Relaxed structures: PtZnC4N4

In PtZnC4N4, every C atom was replaced by Si or Ge. Each began in the structure of PtZnC4N4, and the atoms and the lattice relaxed within its symmetry.

PtZnC4N4 (P42/mcm), relaxed in HSE06 (our DFT code):
{"group": "P4_2/mcm", "cell": {"a": 5.444, "c": 13.276}, "sites": [["C", "8o", 0.3161, 0.3161, 0.1037], ["N", "8o", 0.2053, 0.2053, 0.162], ["Pt", "2c", 0.5, 0.5, 0], ["Zn", "2b", 0, 0, 0.25]]}

PtZnC4N4 (P42/mcm), relaxed in vdW-DF3-opt1 (Quantum ESPRESSO):
{"group": "P4_2/mcm", "cell": {"a": 5.262, "c": 13.684}, "sites": [["C", "8o", 0.3148, 0.3148, 0.1024], ["N", "8o", 0.2063, 0.2063, 0.164], ["Pt", "2c", 0.5, 0.5, 0], ["Zn", "2b", 0, 0, 0.25]]}

PtZnC4N4 (P42/mcm), relaxed in r2SCAN+rVV10 (our DFT code):
{"group": "P4_2/mcm", "cell": {"a": 5.269, "c": 13.627}, "sites": [["C", "8o", 0.3146, 0.3146, 0.1027], ["N", "8o", 0.2065, 0.2065, 0.1636], ["Pt", "2c", 0.5, 0.5, 0], ["Zn", "2b", 0, 0, 0.25]]}

PtZnC4N4 (P42/mcm), relaxed in HISS (our DFT code):
{"group": "P4_2/mcm", "cell": {"a": 5.421, "c": 13.237}, "sites": [["C", "8o", 0.3154, 0.3154, 0.104], ["N", "8o", 0.205, 0.205, 0.162], ["Pt", "2c", 0.5, 0.5, 0], ["Zn", "2b", 0, 0, 0.25]]}

PtZnSi4N4 (P42/mcm), unstable to distortion according to a learned potential, relaxed in PBEsol (our DFT code):
{"group": "P4_2/mcm", "cell": {"a": 6.316, "c": 14.568}, "sites": [["N", "8o", 0.1743, 0.1743, 0.1722], ["Pt", "2c", 0.5, 0.5, 0], ["Si", "8o", 0.3138, 0.3138, 0.1082], ["Zn", "2b", 0, 0, 0.25]]}

PtZnSi4N4 (P42/mcm), unstable to distortion according to a learned potential, relaxed in r2SCAN+rVV10 (our DFT code):
{"group": "P4_2/mcm", "cell": {"a": 6.143, "c": 15.086}, "sites": [["N", "8o", 0.1786, 0.1786, 0.1742], ["Pt", "2c", 0.5, 0.5, 0], ["Si", "8o", 0.3135, 0.3135, 0.1071], ["Zn", "2b", 0, 0, 0.25]]}

PtZnSi4N4 (P42/mcm), unstable to distortion according to a learned potential, relaxed in HISS (our DFT code):
{"group": "P4_2/mcm", "cell": {"a": 6.306, "c": 14.606}, "sites": [["N", "8o", 0.1779, 0.1779, 0.1717], ["Pt", "2c", 0.5, 0.5, 0], ["Si", "8o", 0.3139, 0.3139, 0.1084], ["Zn", "2b", 0, 0, 0.25]]}

PtZnGe4N4 (P42/mcm), unstable to distortion according to a learned potential, relaxed in PBEsol (our DFT code):
{"group": "P4_2/mcm", "cell": {"a": 6.436, "c": 15.055}, "sites": [["Ge", "8o", 0.3134, 0.3134, 0.1087], ["N", "8o", 0.17, 0.17, 0.174], ["Pt", "2c", 0.5, 0.5, 0], ["Zn", "2b", 0, 0, 0.25]]}

PtZnGe4N4 (P42/mcm), unstable to distortion according to a learned potential, relaxed in r2SCAN (our DFT code):
{"group": "P4_2/mcm", "cell": {"a": 6.391, "c": 15.256}, "sites": [["Ge", "8o", 0.313, 0.313, 0.1083], ["N", "8o", 0.1732, 0.1732, 0.1754], ["Pt", "2c", 0.5, 0.5, 0], ["Zn", "2b", 0, 0, 0.25]]}

PtZnGe4N4 (P42/mcm), unstable to distortion according to a learned potential, relaxed in r2SCAN+rVV10 (our DFT code) (doubtful: it relaxed to a cell whose proportions differ from the given one's by over 8%):
{"group": "P4_2/mcm", "cell": {"a": 6.073, "c": 16.067}, "sites": [["Ge", "8o", 0.3093, 0.3093, 0.1056], ["N", "8o", 0.185, 0.185, 0.1819], ["Pt", "2c", 0.5, 0.5, 0], ["Zn", "2b", 0, 0, 0.25]]}

PtZnGe4N4 (P42/mcm), unstable to distortion according to a learned potential, relaxed in HISS (our DFT code):
{"group": "P4_2/mcm", "cell": {"a": 6.43, "c": 15.076}, "sites": [["Ge", "8o", 0.3133, 0.3133, 0.1087], ["N", "8o", 0.1741, 0.1741, 0.1739], ["Pt", "2c", 0.5, 0.5, 0], ["Zn", "2b", 0, 0, 0.25]]}
